Relaxed structures: HfSi2N4

Biaxial strain was applied to HfSi2N4 in the (11-20) plane. Positive strain is tensile. Indices refer to the conventional cell of the ordered crystal (R3m). The atoms and the rest of the lattice relaxed, so that the only stress is the imposed one.

HfSi2N4 (R3m), relaxed in PBEsol (VASP):
{"group": "R3m", "cell": {"a": 5.746, "c": 14.778}, "sites": [["Hf", "3a", 0, 0, 0.2524], ["Hf", "3a", 0, 0, 0.627], ["N", "3a", 0, 0, 0.3937], ["N", "3a", 0, 0, 0.8574], ["N", "9b", 0.0012, 0.5006, 0.3819], ["N", "9b", 0.1794, 0.3588, 0.1942], ["Si", "3a", 0, 0, 0.0126], ["Si", "9b", 0.0078, 0.5039, 0.1262]]}

HfSi2N4 (R3m), -1% biaxial strain in the (11-20) plane, relaxed in PBEsol (VASP):
{"group": "Cm", "cell": {"a": 9.852, "b": 5.798, "c": 5.881, "beta": 123.95}, "sites": [["Hf", "2a", 0.2521, 0.5, 0.2457], ["Hf", "2a", 0.3733, 0, 0.1169], ["N", "2a", 0.1061, 0.5, 0.8211], ["N", "2a", 0.1172, 0, 0.852], ["N", "2a", 0.1278, 0.5, 0.417], ["N", "2a", 0.1388, 0, 0.4185], ["N", "4b", 0.3659, 0.2513, 0.8542], ["N", "4b", 0.3957, 0.228, 0.4177], ["Si", "2a", 0.3769, 0, 0.6185], ["Si", "2a", 0.4894, 0.5, 0.971], ["Si", "4b", 0.1226, 0.2571, 0.6227]]}

HfSi2N4 (R3m), -2% biaxial strain in the (11-20) plane, relaxed in PBEsol (VASP):
{"group": "Cm", "cell": {"a": 9.752, "b": 5.86, "c": 5.821, "beta": 123.95}, "sites": [["Hf", "2a", 0.2576, 0.5, 0.2493], ["Hf", "2a", 0.3742, 0, 0.1144], ["N", "2a", 0.1057, 0.5, 0.8237], ["N", "2a", 0.1155, 0, 0.8486], ["N", "2a", 0.1297, 0.5, 0.4169], ["N", "2a", 0.1352, 0, 0.4106], ["N", "4b", 0.3642, 0.2539, 0.855], ["N", "4b", 0.3954, 0.2244, 0.4176], ["Si", "2a", 0.3756, 0, 0.6151], ["Si", "2a", 0.4911, 0.5, 0.9776], ["Si", "4b", 0.1231, 0.2587, 0.6243]]}

HfSi2N4 (R3m), -3% biaxial strain in the (11-20) plane, relaxed in PBEsol (VASP):
{"group": "Cm", "cell": {"a": 9.653, "b": 5.935, "c": 5.762, "beta": 123.95}, "sites": [["Hf", "2a", 0.2642, 0.5, 0.2536], ["Hf", "2a", 0.3762, 0, 0.1119], ["N", "2a", 0.1048, 0.5, 0.8269], ["N", "2a", 0.1136, 0, 0.8441], ["N", "2a", 0.1317, 0, 0.4043], ["N", "2a", 0.1322, 0.5, 0.4173], ["N", "4b", 0.3626, 0.257, 0.8566], ["N", "4b", 0.3948, 0.2204, 0.4168], ["Si", "2a", 0.3734, 0, 0.6103], ["Si", "2a", 0.4922, 0.5, 0.9819], ["Si", "4b", 0.1234, 0.2606, 0.6264]]}

HfSi2N4 (R3m), -3% biaxial strain in the (11-20) plane, other dimensions held, relaxed in PBEsol (VASP):
{"group": "Cm", "cell": {"a": 9.653, "b": 5.746, "c": 5.762, "beta": 123.95}, "sites": [["Hf", "2a", 0.2551, 0.5, 0.2468], ["Hf", "2a", 0.3745, 0, 0.1173], ["N", "2a", 0.1063, 0.5, 0.8233], ["N", "2a", 0.1154, 0, 0.8466], ["N", "2a", 0.1297, 0.5, 0.4188], ["N", "2a", 0.1329, 0, 0.404], ["N", "4b", 0.3649, 0.2522, 0.8523], ["N", "4b", 0.3954, 0.2257, 0.419], ["Si", "2a", 0.376, 0, 0.6194], ["Si", "2a", 0.4932, 0.5, 0.982], ["Si", "4b", 0.1232, 0.257, 0.6246]]}
